Relaxed structures: ScTaO4

The amount of N in ScTaO4 was varied, by putting it in place of one O atom (site 1 of 4) in cells of 24 and 12 atoms. In each cell the atoms and the lattice relaxed.

N substituting for O (site 1 of 4) in ScTaO4 (Pc), 6.25% N, spin-polarized, relaxed in r2SCAN (VASP):
24
Lattice="4.237 0.0069 5.137 -5.0575 5.098 -0.0417 -5.0631 -5.1036 -0.0511" pbc="T T T"
O -7.407 0.055 0.02
O -2.362 0.086 0.074
O -5.496 -2.003 0.837
O -5.542 3.131 0.863
Ta -3.83 -1.065 1.041
Ta -3.825 4.006 1.039
Sc -6.684 1.483 1.43
Sc -1.574 1.476 1.498
O -4.907 0.432 1.684
O 0.168 0.468 1.699
O -3.259 2.578 2.348
O -3.262 -2.49 2.38
O -7.815 -0.064 2.566
O -2.755 -0.046 2.615
O -0.846 -3.105 3.425
O -0.887 1.991 3.421
Ta 0.806 1.043 3.604
Ta -4.231 1.066 3.583
Sc -2.012 -1.485 4.018
Sc -2.022 3.618 4.027
O -5.303 -0.453 4.214
O -0.249 -0.454 4.272
N 1.298 2.532 4.926
O 1.396 -2.583 4.955

N substituting for O (site 1 of 4) in ScTaO4 (Pc), 6.25% N, spin-polarized, relaxed in PBEsol (VASP):
24
Lattice="4.2058 0.0044 5.0841 -5.0288 5.088 -0.0368 -5.0371 -5.0964 -0.0387" pbc="T T T"
O -7.357 0.067 0.02
O -2.335 0.085 0.067
O -5.482 -1.984 0.862
O -5.521 3.135 0.878
Ta -3.804 -1.059 1.033
Ta -3.796 4.002 1.027
Sc -6.651 1.487 1.428
Sc -1.573 1.483 1.472
O -4.879 0.456 1.661
O 0.171 0.492 1.662
O -3.251 2.565 2.349
O -3.255 -2.495 2.383
O -7.767 -0.079 2.544
O -2.738 -0.062 2.582
O -0.863 -3.118 3.421
O -0.903 1.968 3.407
Ta 0.803 1.043 3.57
Ta -4.206 1.058 3.552
Sc -2.019 -1.493 3.991
Sc -2.02 3.598 3.988
O -5.275 -0.483 4.165
O -0.251 -0.476 4.223
O 1.374 -2.576 4.927
N 1.283 2.525 4.893

N substituting for O (site 1 of 4) in ScTaO4 (Pc), 12.5% N, spin-polarized, relaxed in r2SCAN (VASP):
12
Lattice="5.0847 0.0007 0.063 0.0006 5.1029 0.0107 -0.8108 0.0104 5.1001" pbc="T T T"
O 2.709 0.122 0.129
O 4.607 3.142 0.99
Ta 1.244 4.016 1.106
Sc 3.515 1.475 1.577
O 0.175 0.464 1.714
O 1.822 2.584 2.405
O 2.325 5.036 2.685
O 4.214 1.98 3.508
Ta 0.834 1.048 3.62
Sc 3.091 3.625 4.097
O -0.212 4.629 4.284
N 1.322 2.564 4.926

N substituting for O (site 1 of 4) in ScTaO4 (Pc), 12.5% N, spin-polarized, relaxed in PBEsol (VASP):
12
Lattice="5.0528 0.0047 0.0527 0.0046 5.094 0.0043 -0.8154 0.0035 5.0497" pbc="T T T"
O 2.707 0.122 0.11
O 4.568 3.156 0.989
Ta 1.246 4.014 1.081
Sc 3.484 1.487 1.538
O 0.179 0.495 1.67
O 1.803 2.575 2.401
O 2.319 5.016 2.633
O 4.165 1.953 3.486
Ta 0.83 1.048 3.579
Sc 3.052 3.609 4.046
O -0.207 4.588 4.213
N 1.306 2.55 4.893
